ScAgNiGa (P-6m2)

ScAgNiGa was built from ScPtNiGa (P63mc) by replacing Pt by Ag, then relaxing it anew from a structure of space group P-6m2.

Method
The geometry is from r2SCAN (VASP, 450 eV cutoff) under symmetry constraints. Single-point runs followed with the hybrid HSE06 (VASP). Values from PBEsol (VASP) and the machine-learned potential PET-OMat-S follow a separate relaxation.

Computing times, on virtual CPUs of a shared Intel Xeon server
Method | k-points | One run
r2SCAN (VASP) | 10×10×4 | not given
r2SCAN (GPAW) | 10×10×4 | 3.1 min on 6 CPUs
PBEsol (VASP) | 10×10×4 | not given
revTPSS (VASP) | 10×10×4 | not given
TM (VASP) | 10×10×4 | not given
HSE06 (VASP) | 8×8×4 | not given
HSEsol (VASP) | 8×8×4 | not given
PET-OMat-S | n/a | under 1 s on 1 CPU
One run is the wall time to compute the 8-atom cell from scratch, at fixed geometry with those k-points, plus any analysis of its bands, orbitals and charges, which differs between methods. HSE06 (VASP) takes its exact exchange from every second k-point along each axis. HSEsol (VASP) takes its exact exchange from every second k-point along each axis.

The properties listed below are for a state with no moment on Ni. HSE06 tends to make a metal's bands too wide and its moments too large, so a GGA is often nearer to measurement. The density of states is a broadened average over interpolated bands, and can be 20% or more from the value at the Fermi level itself.

Properties
Property | r2SCAN | HSE06 | PBEsol | PET-OMat-S
Formation energy (eV/atom) | −0.410 | n/a | −0.433 | −0.398
Volume per atom (Å³) | 16.37 | n/a | 16.01 | 16.72
Bulk modulus (GPa) | n/a | n/a | n/a | 103
Density of states at E_F (states/eV per atom) | 0.49 | 0.36 | 0.53 | n/a

It has no band gap in r2SCAN. It has none in HSE06 or HSEsol either.

Stability
At 0 K, PET-OMat-S finds no imaginary vibration in a supercell of 32 atoms. In r2SCAN another structure, of space group P63mc, lies 7 meV/atom lower.

Structure
The crystal is hexagonal (P-6m2). Its primitive cell in fractional coordinates:
a, b, c = 4.229, 4.229, 8.454 Å; α, β, γ = 90°, 90°, 120°
Sc 0 0 0
Sc 0.3333 0.6667 0.5
Ni 0 0 0.333
Ni 0 0 0.667
Ga 0.6667 0.3333 0.3041
Ga 0.6667 0.3333 0.6959
Ag 0.3333 0.6667 0.1661
Ag 0.3333 0.6667 0.8339